Relaxed structures: Ba3SrTa2O9

In Ba3SrTa2O9, one O atom in 27 (6-fold site) was replaced by H or S. All runs used one cell of 45 atoms, in which the atoms and the lattice relaxed.

Ba3SrTa2O9 (P-3m1), relaxed in r2SCAN:
{"group": "P-3m1", "cell": {"a": 5.962, "c": 7.572}, "sites": [["Ba", "1a", 0, 0, 0], ["Ba", "2d", "1/3", "2/3", 0.3108], ["O", "3e", 0, 0.5, 0], ["O", "6i", 0.1781, 0.3563, 0.7001], ["Sr", "1b", 0, 0, 0.5], ["Ta", "2d", "1/3", "2/3", 0.8354]]}

Ba3SrTa2O9 (P-3m1), relaxed in r2SCAN+D3(BJ)-ATM:
{"group": "P-3m1", "cell": {"a": 5.951, "c": 7.535}, "sites": [["Ba", "1a", 0, 0, 0], ["Ba", "2d", "1/3", "2/3", 0.3142], ["O", "3e", 0, 0.5, 0], ["O", "6i", 0.1782, 0.3565, 0.6992], ["Sr", "1b", 0, 0, 0.5], ["Ta", "2d", "1/3", "2/3", 0.8358]]}

H substituting for O (6-fold site) in Ba3SrTa2O9 (P-3m1), 1 in 27, relaxed in r2SCAN:
45
Lattice="-2.959 -5.1297 7.4806 5.9924 0.0356 7.5334 -2.9787 5.2354 7.5432" pbc="T T T"
Sr 0.059 0.037 3.722
O 0.123 2.008 5.084
O -1.577 -0.807 5.238
O 1.59 -0.875 5.286
O 1.479 -2.575 7.523
O -1.444 -2.545 7.496
Ba 0.018 0.047 7.519
O 2.98 0.038 7.545
Ba 5.964 0.028 7.515
O -2.944 0.056 7.493
O 1.48 2.639 7.542
O -1.442 2.67 7.515
Ta -2.97 1.771 8.739
Ta 0.019 -3.358 8.77
Ta 2.987 1.747 8.78
O -1.329 -4.452 9.534
Ba -3.045 -1.634 9.807
O 1.613 0.901 9.8
O 4.392 0.935 9.793
O -1.553 0.969 9.752
Ba 3.092 -1.628 9.937
O -3.027 3.32 9.872
O -0.086 -1.914 9.954
Ba 0.018 3.471 9.961
Sr -0.022 0.057 11.317
Ba 2.937 1.758 12.635
Ba -2.961 1.859 12.621
Ba 0.122 -3.402 12.712
O 3.036 -3.188 12.683
O 0.085 2.01 12.709
O 1.637 -0.805 12.779
O -4.318 -0.721 12.841
O 1.386 4.442 12.842
O -1.593 -0.584 12.985
Ta -2.941 -1.678 13.749
Ta 3.041 -1.617 13.791
Ta 0.027 3.558 13.842
O 1.535 -2.5 15.026
H -2.951 0.1 15.031
Ba 0.065 0.101 15.056
O 1.525 2.683 15.057
O -1.583 0.92 17.221
O 1.664 0.923 17.272
O 0.034 -1.811 17.369
Sr 0.046 0.118 18.798

H substituting for O (6-fold site) in Ba3SrTa2O9 (P-3m1), 1 in 27, relaxed in PBEsol:
45
Lattice="-2.9344 -5.0711 7.4512 5.9531 0.0479 7.5166 -2.9591 5.2097 7.5349" pbc="T T T"
Sr 0.075 0.057 3.712
O 0.149 2.041 5.043
O -1.567 -0.738 5.22
O 1.547 -0.844 5.303
O -1.43 -2.515 7.463
O 2.947 0.048 7.532
O -2.907 0.076 7.469
Ba 0.02 0.062 7.501
O 1.47 2.64 7.539
O -1.435 2.685 7.504
Ta 0.022 -3.337 8.744
Ta -2.946 1.773 8.722
Ta 2.968 1.738 8.767
O -1.321 -4.469 9.459
Ba -3.03 -1.596 9.74
O 4.39 0.911 9.743
O -1.508 0.969 9.699
O 1.606 0.863 9.781
Ba 3.096 -1.575 9.897
O -3.036 3.289 9.898
Ba 0.024 3.452 9.905
O -0.109 -1.916 9.958
Sr -0.035 0.068 11.29
O 3.016 -3.11 12.605
Ba 2.897 1.747 12.621
Ba -2.944 1.882 12.632
O 0.117 2.045 12.639
Ba 0.135 -3.35 12.713
O 1.603 -0.738 12.775
O -4.288 -0.626 12.831
O 1.376 4.493 12.845
O -1.574 -0.478 12.994
Ta -2.916 -1.61 13.709
Ta 3.025 -1.566 13.751
Ta 0.026 3.561 13.815
O 1.529 -2.449 14.985
H -2.927 0.132 14.994
Ba 0.067 0.133 15.027
O -1.485 2.649 15.033
O 1.517 2.691 15.027
Ba 2.967 5.249 15.027
O -1.565 0.889 17.157
O 1.658 0.889 17.208
O 0.043 -1.788 17.365
Sr 0.05 0.155 18.752

H substituting for O (6-fold site) in Ba3SrTa2O9 (P-3m1), 1 in 27, relaxed in r2SCAN+D3(BJ)-ATM:
45
Lattice="-2.9507 -5.1166 7.451 5.9829 0.0339 7.5052 -2.9731 5.2233 7.5131" pbc="T T T"
Sr 0.061 0.041 3.708
O 0.132 2.011 5.056
O -1.572 -0.799 5.215
O 1.588 -0.872 5.262
O -1.439 -2.542 7.466
Ba 0.02 0.047 7.49
O 2.975 0.038 7.517
Ba 5.952 0.026 7.486
O -2.936 0.056 7.463
O 1.479 2.636 7.514
O -1.441 2.665 7.488
Ta 0.019 -3.355 8.732
Ta 2.983 1.74 8.744
Ta -2.961 1.77 8.703
O -1.321 -4.457 9.493
O -1.548 0.965 9.718
Ba -3.037 -1.627 9.784
O 1.611 0.893 9.764
O 4.386 0.932 9.762
O -3.026 3.309 9.845
O -0.093 -1.918 9.923
Ba 3.086 -1.628 9.918
Ba 0.022 3.461 9.94
Sr -0.021 0.053 11.272
Ba 0.126 -3.396 12.646
O 3.036 -3.178 12.625
Ba 2.936 1.755 12.567
Ba -2.955 1.856 12.552
O 0.093 2.008 12.647
O 1.636 -0.805 12.723
O -4.309 -0.717 12.787
O 1.384 4.436 12.79
O -1.59 -0.566 12.937
Ta -2.93 -1.668 13.698
Ta 3.039 -1.613 13.74
Ta 0.028 3.547 13.79
O 1.536 -2.495 14.968
H -2.942 0.1 14.972
Ba 0.07 0.101 14.999
O -1.493 2.652 15.005
O 1.525 2.675 14.999
O -1.576 0.918 17.157
O 1.666 0.915 17.207
O 0.035 -1.811 17.311
Sr 0.049 0.117 18.724

S substituting for O (6-fold site) in Ba3SrTa2O9 (P-3m1), 1 in 27, relaxed in r2SCAN:
45
Lattice="-2.9803 -5.2967 7.4623 5.9769 0.0453 7.4988 -2.9715 5.3722 7.5158" pbc="T T T"
Sr 0.059 0.012 3.633
O -1.6 -1.066 5.105
O 1.616 -1.006 5.158
O -0.175 1.595 5.322
O 1.481 2.501 7.393
O 1.53 -2.503 7.523
Ba 0.008 0.04 7.492
O 3 0.034 7.532
Ba 5.831 0.009 7.453
O -1.513 2.583 7.462
O -1.464 -2.421 7.592
Ta -2.955 1.836 8.701
Ta 2.961 1.862 8.714
Ta 0.037 -3.198 8.896
O 0.192 -1.515 9.663
O -2.96 3.469 9.716
O -1.599 1.086 9.826
O 4.366 1.098 9.769
Ba -3.04 -1.67 9.873
Ba 3.017 -1.646 9.902
O 1.616 1.147 9.88
Ba 0.037 3.369 9.949
O -1.337 -3.83 10.032
Sr -0.043 0.068 11.352
O -1.626 -1.386 12.415
O -4.389 -1.277 12.486
Ba 0.077 -3.547 12.574
Ba 2.977 1.771 12.581
Ba -2.992 2.084 12.551
O 1.628 -0.972 12.714
O 0.005 1.983 12.784
O 1.402 4.451 12.776
O 3.117 -3.433 12.86
Ta -3 -2.019 13.551
Ta 3.032 -1.736 13.77
Ta 0 3.617 13.8
O 1.507 -2.585 14.973
S -2.968 0.078 14.981
Ba 0.163 0.117 15.031
O 2.994 0.092 14.951
O 1.511 2.749 15
O -0.104 -1.738 17.086
O 1.62 1.047 17.224
O -1.546 1.433 17.477
Sr 0.021 0.101 18.731

S substituting for O (6-fold site) in Ba3SrTa2O9 (P-3m1), 1 in 27, relaxed in PBEsol:
45
Lattice="-2.9596 -5.2747 7.4269 5.9428 0.0334 7.4578 -2.9527 5.3295 7.465" pbc="T T T"
Sr 0.08 0.018 3.607
O -1.597 -1.078 5.036
O 1.589 -0.985 5.157
O -0.249 1.541 5.316
O 1.454 2.454 7.341
Ba 0.01 0.029 7.45
Ba 5.798 -0.01 7.4
O -1.509 2.587 7.439
O 1.529 -2.529 7.461
O 2.983 0.024 7.534
O -1.433 -2.396 7.559
Ta -2.941 1.812 8.649
Ta 2.949 1.831 8.665
Ta 0.049 -3.178 8.855
O 0.269 -1.482 9.584
O -1.568 1.044 9.743
O 4.369 1.125 9.739
O -2.974 3.419 9.695
Ba -3.041 -1.676 9.81
Ba 0.046 3.29 9.84
Ba 2.996 -1.639 9.859
O 1.618 1.137 9.864
O -1.32 -3.768 10.021
Sr -0.06 0.041 11.293
O -1.62 -1.448 12.306
O -4.385 -1.306 12.404
Ba 0.102 -3.539 12.517
Ba 2.967 1.731 12.498
Ba -2.978 2.098 12.525
O 1.594 -1.033 12.619
O 0.042 1.969 12.669
O 1.401 4.471 12.733
O 3.14 -3.465 12.824
Ta -2.988 -2.038 13.471
Ta 3.014 -1.739 13.692
Ta 0.009 3.577 13.716
O 2.981 0.068 14.824
O 1.502 -2.591 14.892
S -2.946 0.057 14.896
O 1.505 2.711 14.911
Ba 0.165 0.102 14.958
O -0.137 -1.717 16.96
O 1.609 0.951 17.089
O -1.507 1.42 17.387
Sr 0.025 0.073 18.625

S substituting for O (6-fold site) in Ba3SrTa2O9 (P-3m1), 1 in 27, relaxed in r2SCAN+D3(BJ)-ATM:
45
Lattice="-2.9735 -5.285 7.4399 5.9649 0.0423 7.4749 -2.9651 5.3552 7.4894" pbc="T T T"
Sr 0.061 0.012 3.62
O -1.594 -1.068 5.083
O 1.615 -1.002 5.137
O -0.186 1.587 5.305
Ba 5.822 0.005 7.43
O 1.478 2.491 7.365
O -1.509 2.579 7.44
O 1.526 -2.504 7.496
Ba 0.009 0.037 7.468
O 2.994 0.03 7.51
O -1.461 -2.416 7.572
Ta -2.948 1.827 8.67
Ta 2.954 1.854 8.685
Ta 0.038 -3.193 8.866
O 0.204 -1.512 9.632
O 4.357 1.096 9.745
O -2.953 3.458 9.688
Ba -3.037 -1.668 9.847
O -1.597 1.077 9.799
Ba 3.012 -1.646 9.886
O 1.611 1.143 9.854
Ba 0.037 3.366 9.933
O -1.334 -3.82 10.007
Sr -0.043 0.063 11.316
O -1.622 -1.39 12.369
O -4.38 -1.272 12.444
Ba 0.081 -3.542 12.529
Ba 2.97 1.763 12.525
Ba -2.985 2.064 12.492
O 1.626 -0.978 12.666
O 0.006 1.972 12.738
O 1.401 4.432 12.729
O 3.115 -3.434 12.819
Ta -2.994 -2.017 13.51
Ta 3.028 -1.737 13.726
Ta 0 3.603 13.756
O 1.504 -2.584 14.925
S -2.961 0.073 14.933
O 2.989 0.087 14.901
Ba 0.16 0.113 14.981
O 1.509 2.736 14.95
O -0.106 -1.734 17.032
O 1.616 1.04 17.172
O -1.541 1.417 17.422
Sr 0.022 0.094 18.67
